Relaxed structures: MgCd3Zn2Te6

In MgCd3Zn2Te6, one Te atom in 18 (site 6 of 6) was replaced by Cl, As or Bi. All runs used one cell of 36 atoms, in which the atoms and the lattice relaxed.

Cl substituting for Te (site 6 of 6) in MgCd3Zn2Te6 (P3m1), 1 in 18, relaxed in PBEsol (VASP):
{"group": "P31m", "cell": {"a": 7.779, "c": 22.104}, "sites": [["Cd", "1a", 0, 0, 0.4933], ["Cd", "1a", 0, 0, 0.8019], ["Cd", "2b", "1/3", "2/3", 0.489], ["Cd", "2b", "1/3", "2/3", 0.8434], ["Cd", "3c", 0, 0.661, 0.6634], ["Cl", "1a", 0, 0, 0.9806], ["Mg", "3c", 0, 0.6821, 0.012], ["Te", "1a", 0, 0, 0.2926], ["Te", "1a", 0, 0, 0.6218], ["Te", "2b", "1/3", "2/3", 0.2913], ["Te", "2b", "1/3", "2/3", 0.6167], ["Te", "2b", "1/3", "2/3", 0.9697], ["Te", "3c", 0, 0.6511, 0.7921], ["Te", "3c", 0, 0.6687, 0.4451], ["Te", "3c", 0, 0.6689, 0.1369], ["Zn", "1a", 0, 0, 0.1738], ["Zn", "2b", "1/3", "2/3", 0.1714], ["Zn", "3c", 0, 0.6663, 0.3248]]}

As substituting for Te (site 6 of 6) in MgCd3Zn2Te6 (P3m1), 1 in 18, relaxed in PBEsol (VASP):
{"group": "P31m", "cell": {"a": 7.689, "c": 22.129}, "sites": [["As", "1a", 0, 0, 0.9695], ["Cd", "1a", 0, 0, 0.4918], ["Cd", "1a", 0, 0, 0.8549], ["Cd", "2b", "1/3", "2/3", 0.4936], ["Cd", "2b", "1/3", "2/3", 0.8396], ["Cd", "3c", 0, 0.6685, 0.6684], ["Mg", "3c", 0, 0.6862, 0.0047], ["Te", "1a", 0, 0, 0.2895], ["Te", "1a", 0, 0, 0.6178], ["Te", "2b", "1/3", "2/3", 0.289], ["Te", "2b", "1/3", "2/3", 0.6197], ["Te", "2b", "1/3", "2/3", 0.9652], ["Te", "3c", 0, 0.6655, 0.4445], ["Te", "3c", 0, 0.6667, 0.133], ["Te", "3c", 0, 0.6757, 0.7937], ["Zn", "1a", 0, 0, 0.1689], ["Zn", "2b", "1/3", "2/3", 0.1684], ["Zn", "3c", 0, 0.6663, 0.3247]]}

Bi substituting for Te (site 6 of 6) in MgCd3Zn2Te6 (P3m1), 1 in 18, spin-polarized, relaxed in PBEsol (VASP):
{"group": "P31m", "cell": {"a": 7.721, "c": 22.354}, "sites": [["Bi", "1a", 0, 0, 0.0344], ["Cd", "1a", 0, 0, 0.1585], ["Cd", "1a", 0, 0, 0.5071], ["Cd", "2b", "1/3", "2/3", 0.1638], ["Cd", "2b", "1/3", "2/3", 0.5083], ["Cd", "3c", 0, 0.3345, 0.3355], ["Mg", "3c", 0, 0.3403, 0.9882], ["Te", "1a", 0, 0, 0.3821], ["Te", "1a", 0, 0, 0.7096], ["Te", "2b", "1/3", "2/3", 0.0379], ["Te", "2b", "1/3", "2/3", 0.3832], ["Te", "2b", "1/3", "2/3", 0.7079], ["Te", "3c", 0, 0.3312, 0.2106], ["Te", "3c", 0, 0.3324, 0.555], ["Te", "3c", 0, 0.3357, 0.863], ["Zn", "1a", 0, 0, 0.8284], ["Zn", "2b", "1/3", "2/3", 0.826], ["Zn", "3c", 0, 0.3323, 0.673]]}
